Relaxed structures: Lu2AlGaB8

Films of Lu2AlGaB8 with (010) faces were cut to different thicknesses. Each has the bulk's composition, and bare surfaces. Indices refer to the conventional cell of the ordered crystal (Amm2). The in-plane lattice was held at the bulk's, and all atoms relaxed.

The (010) surface of Lu2AlGaB8 (Amm2), 4.6 Å film, relaxed in r2SCAN:
12
Lattice="7.2573 0 0 0 3.5563 0 0 0 16.6845" pbc="T T F"
Lu 3.616 0 6.553
B 0.011 1.778 6.889
B 1.657 1.778 6.905
B 5.607 1.778 6.877
Al 1.22 0 8.342
Ga 6.025 0 8.342
B 2.752 1.778 8.342
B 4.507 1.778 8.342
B 0.011 1.778 9.796
B 1.657 1.778 9.779
B 5.607 1.778 9.808
Lu 3.616 0 10.132

The (010) surface of Lu2AlGaB8 (Amm2), 4.6 Å film, relaxed in PBEsol:
12
Lattice="7.2385 0 0 0 3.5202 0 0 0 16.6845" pbc="T T F"
Lu 3.609 0 6.576
B 0.011 1.76 6.916
B 1.66 1.76 6.917
B 5.586 1.76 6.891
Al 1.218 0 8.342
Ga 6.007 0 8.342
B 2.752 1.76 8.342
B 4.486 1.76 8.342
B 0.011 1.76 9.769
B 1.66 1.76 9.768
B 5.586 1.76 9.794
Lu 3.609 0 10.108

The (010) surface of Lu2AlGaB8 (Amm2), 9.2 Å film, relaxed in r2SCAN:
24
Lattice="7.2573 0 0 0 3.5563 0 0 0 21.2893" pbc="T T F"
Lu 3.65 0 6.561
B 1.698 1.778 6.91
B 5.57 1.778 6.876
B 0.012 1.778 7.28
Al 1.288 0 8.223
Ga 5.944 0 8.235
B 2.774 1.778 8.382
B 4.476 1.778 8.402
B 0.002 1.778 9.132
B 1.61 1.778 9.802
B 5.637 1.778 9.824
Lu 3.624 0 10.245
Lu 7.252 0 11.044
B 2.009 1.778 11.465
B 5.239 1.778 11.487
B 3.631 1.778 12.157
B 0.848 1.778 12.888
B 6.403 1.778 12.907
Ga 2.316 0 13.055
Al 4.917 0 13.066
B 3.641 1.778 14.009
B 1.941 1.778 14.414
B 5.327 1.778 14.38
Lu 0.021 0 14.728

The (010) surface of Lu2AlGaB8 (Amm2), 9.2 Å film, relaxed in PBEsol:
24
Lattice="7.2385 0 0 0 3.5202 0 0 0 21.2893" pbc="T T F"
Lu 3.64 0 6.604
B 1.697 1.76 6.927
B 5.553 1.76 6.898
B 0.013 1.76 7.285
Al 1.29 0 8.244
Ga 5.926 0 8.26
B 2.767 1.76 8.393
B 4.463 1.76 8.412
B 0.002 1.76 9.135
B 1.609 1.76 9.803
B 5.62 1.76 9.828
Lu 3.614 0 10.246
Lu 7.233 0 11.043
B 2 1.76 11.461
B 5.228 1.76 11.486
B 3.621 1.76 12.154
B 0.844 1.76 12.877
B 6.386 1.76 12.896
Ga 2.306 0 13.029
Al 4.909 0 13.045
B 3.632 1.76 14.004
B 1.934 1.76 14.392
B 5.317 1.76 14.362
Lu 0.021 0 14.686

The (010) surface of Lu2AlGaB8 (Amm2), 13.8 Å film, relaxed in r2SCAN:
36
Lattice="7.2573 0 0 0 3.5563 0 0 0 25.8941" pbc="T T F"
Lu 3.651 0 6.533
B 5.575 1.778 6.849
B 1.701 1.778 6.892
B 0.017 1.778 7.252
Al 1.29 0 8.208
Ga 5.948 0 8.208
B 2.771 1.778 8.364
B 4.483 1.778 8.383
B 0.005 1.778 9.121
B 1.601 1.778 9.794
B 5.652 1.778 9.812
Lu 3.626 0 10.184
Lu 7.253 0 11.04
B 2.001 1.778 11.455
B 5.257 1.778 11.473
B 3.635 1.778 12.089
Ga 2.261 0 12.947
Al 4.94 0 12.947
B 0.856 1.778 12.947
B 6.385 1.778 12.947
B 3.635 1.778 13.805
B 2.001 1.778 14.439
B 5.257 1.778 14.422
Lu 7.253 0 14.854
Lu 3.626 0 15.71
B 1.601 1.778 16.1
B 5.652 1.778 16.082
B 0.005 1.778 16.774
B 2.771 1.778 17.53
B 4.483 1.778 17.511
Al 1.29 0 17.686
Ga 5.948 0 17.687
B 0.017 1.778 18.642
B 1.701 1.778 19.002
B 5.575 1.778 19.045
Lu 3.651 0 19.361

The (010) surface of Lu2AlGaB8 (Amm2), 13.8 Å film, relaxed in PBEsol:
36
Lattice="7.2385 0 0 0 3.5202 0 0 0 25.8941" pbc="T T F"
Lu 3.64 0 6.587
B 1.7 1.76 6.919
B 5.557 1.76 6.881
B 0.017 1.76 7.269
Al 1.291 0 8.239
Ga 5.931 0 8.243
B 2.764 1.76 8.385
B 4.47 1.76 8.403
B 0.005 1.76 9.133
B 1.6 1.76 9.805
B 5.635 1.76 9.825
Lu 3.616 0 10.198
Lu 7.235 0 11.05
B 1.991 1.76 11.463
B 5.247 1.76 11.481
B 3.625 1.76 12.088
Ga 2.251 0 12.947
Al 4.932 0 12.947
B 0.852 1.76 12.947
B 6.368 1.76 12.947
B 3.625 1.76 13.806
B 1.991 1.76 14.432
B 5.247 1.76 14.413
Lu 7.235 0 14.844
Lu 3.616 0 15.696
B 1.6 1.76 16.089
B 5.635 1.76 16.069
B 0.005 1.76 16.761
B 2.764 1.76 17.509
B 4.47 1.76 17.492
Al 1.291 0 17.656
Ga 5.931 0 17.651
B 0.017 1.76 18.625
B 1.7 1.76 18.975
B 5.557 1.76 19.013
Lu 3.64 0 19.307
